Relaxed structures: Ag2CuAl

In Ag2CuAl, every Al atom was replaced by In or Sn. Each began in the structure of Ag2CuAl, and the atoms and the lattice relaxed within its symmetry.

Ag2CuIn (I-4m2), held on the lattice of Ag2CuAl, relaxed in PBEsol (GPAW):
{"group": "I-4m2", "cell": {"a": 3.856, "c": 7.994}, "sites": [["Ag", "2a", 0, 0, 0], ["Ag", "2d", 0, 0.5, 0.75], ["Cu", "2b", 0, 0, 0.5], ["In", "2c", 0, 0.5, 0.25]]}
